SrAu2AgZn2 (P-3m1)

The starting structure is a calculated one from the Alexandria database (agm004744510).

Method
r2SCAN: meta-GGA DFT (our DFT code), gave the structure
PBEsol: plane-wave DFT (our DFT code), relaxed for itself

Computing times, on virtual CPUs of a shared AMD EPYC server
Method | k-points | One run
r2SCAN (our DFT code) | 9×9×5 | 41 s on 1 CPU
PBEsol (our DFT code) | 9×9×5 | 27 s on 1 CPU
mBEEF (VASP) | 9×9×5 | not given
rSCAN (VASP) | 9×9×5 | not given
HSE06 (our DFT code) | 7×7×4 | 43 s on 4 CPUs
HSEsol (our DFT code) | 7×7×4 | 43 s on 4 CPUs
One run is the wall time to compute the 6-atom cell from scratch, at fixed geometry with those k-points, plus any analysis of its bands, orbitals and charges, which differs between methods.

The plasma energy is the unscreened one, from the bands' slopes on the Fermi surface, which was sampled on a fine grid of its own, and not on the k-mesh. It is not the plasmon's energy, which is shifted by transitions between bands. Among metals that have been measured, Drude fits to optical data mostly come within 10% of such values for simple and noble metals. They are up to about 40% lower for transition metals and their compounds, and lower still for strongly correlated ones. The mean over directions is a root mean square, and can be far from the value in any one direction: here the values in the basal plane and along c differ by a factor of up to 1.7. Spin-orbit coupling can matter with Au: in tests on metals with 5d elements, it lowered the plasma energy by 5% typically and 17% at most. The resistivity is only the part that phonons cause in a perfect, ordered crystal, by the Boltzmann equation with harmonic phonons and no thermal expansion. In tests, half of 74 compounds measured 1.1 to 2 times r2SCAN's value, or 1.2 to 2.1 times PBEsol's, in part from their defects. A quarter measured more, carbides often several times as much, and a few about a third less than was computed. Spin-orbit coupling is left out, and can matter with Au: in tests with Ta, W, Re, Ir and Pt, leaving it out put the resistivity 4 to 36% low. The mean over directions is the inverse of the mean conductivity, and is near a polycrystal's value.

Structure
Trigonal, P-3m1 (No. 164), with a = 4.477 Å, c = 7.154 Å
Zn 2d (2/3, 1/3, 0.328)
Sr 1a (0, 0, 0)
Ag 1b (0, 0, 1/2)
Au 2d (1/3, 2/3, 0.291)

Stability
At 0 K, r2SCAN finds no imaginary vibration in a supercell of 192 atoms.

Properties
Method | Formation energy (eV/atom) | Volume per atom (Å³) | Resistivity from phonons at 300 K (mean over directions), in μΩ cm | Drude plasma energy (mean over directions), in eV
r2SCAN | −0.450 | 20.69 | 13.6 | 5.56
PBEsol | −0.403 | 20.02 | 11.3 | 5.70

It has no band gap in r2SCAN. It has none in HSE06 or HSEsol either.